Crystal record: Mn2SbO6 (P42/mnm)

The starting structure is that of Cr2TeO6 (P42/mnm), with Cr replaced by Mn, and Te replaced by Sb.

VASP relaxed the atoms and the lattice in PBE+U, with PBE PAW potentials (O, Mn_pv, Sb), a 520 eV cutoff, Gaussian smearing of 0.05 eV, U = 3.9 eV on Mn d and 5×5×3 k-points along the computed cell's own vectors. r2SCAN was run once at that geometry, with no U, from the same starting spins. The spins are collinear and spin–orbit coupling is left out, so no moment has an orbital part. An atom's moment is the part within a sphere round it, so the atoms' moments needn't add up to the cell's. In a test, such moments on V to Ni lay typically 0.2 to 0.4 μB from measured ordered moments. In a test, a search of spin orders like the one below ended with antiparallel spins for three in four known antiferromagnets, and with parallel ones for seven in eight ferromagnets.

Computing times, on virtual CPUs of a shared server
Method | k-points | Work | Runs | Total CPU time
PBE+U (VASP) | 5×5×3 | 1 cell of 18 atoms, relaxed | 5 | 29 min
r2SCAN (VASP) | 5×5×3 | 1 cell of 18 atoms, fixed geometry | 1 | 22 min
A total includes any relaxation, mostly from another method's geometry, and further runs for band edges, spin states, other properties or references, whose cells and meshes can differ.

The PBE+U formation energy is against the pure elements, each relaxed by the same method but with no U on Mn. It includes the fitted corrections of Wang et al. (2021) that the Materials Project uses: −0.687 eV for each O and −1.668 eV for each Mn. In a test on known compounds, such values lay typically 0.05 eV per atom from measured enthalpies, and over 0.18 in one case of ten. It doesn't show whether the crystal is stable against other compounds.

Property | Method and value
Net spin moment of the 18-atom cell | PBE+U gives 14.00 μB, r2SCAN gives 14.00 μB
Formation energy | PBE+U gives −1.897 eV/atom
Volume | PBE+U gives 10.96 Å³ per atom

In PBE+U the state given has parallel spins, and a gap at the computed k-points. Its spins started with sizes of 5 μB on Mn. The crystal was first relaxed from a start with parallel spins, and two other patterns of signs were then tried at that geometry. The first state is the one given. The nearest other had antiparallel spins that cancel, and lay 139 meV per atom of Mn above it. An order that wasn't tried may lie lower. The relaxation kept the symmetry of the atoms and their starting spins. Any distortions of under 0.02 Å were then averaged out.

The crystal is tetragonal (P42/mnm). Its 18-atom cell in fractional coordinates:
a, b, c = 4.64, 4.64, 9.166 Å; α, β, γ = 90°, 90°, 90°
O 0.6898 0.3102 0
O 0.1898 0.1898 0.5
O 0.8102 0.8102 0.5
O 0.3102 0.6898 0
O 0.3062 0.6938 0.6696
O 0.6938 0.3062 0.6696
O 0.3062 0.6938 0.3304
O 0.1938 0.1938 0.1696
O 0.8062 0.8062 0.1696
O 0.8062 0.8062 0.8304
O 0.6938 0.3062 0.3304
O 0.1938 0.1938 0.8304
Mn 0 0 0.3335
Mn 0.5 0.5 0.1665
Mn 0.5 0.5 0.8335
Mn 0 0 0.6665
Sb 0 0 0
Sb 0.5 0.5 0.5

Spin moments in μB, in the same order of atoms:
PBE+U: −0.07 −0.07 −0.07 −0.07 −0.09 −0.09 −0.09 −0.09 −0.09 −0.09 −0.09 −0.09 3.64 3.64 3.64 3.64 0.05 0.05
r2SCAN: 0.00 0.00 0.00 0.00 −0.03 −0.03 −0.03 −0.03 −0.03 −0.03 −0.03 −0.03 3.43 3.43 3.43 3.43 0.06 0.06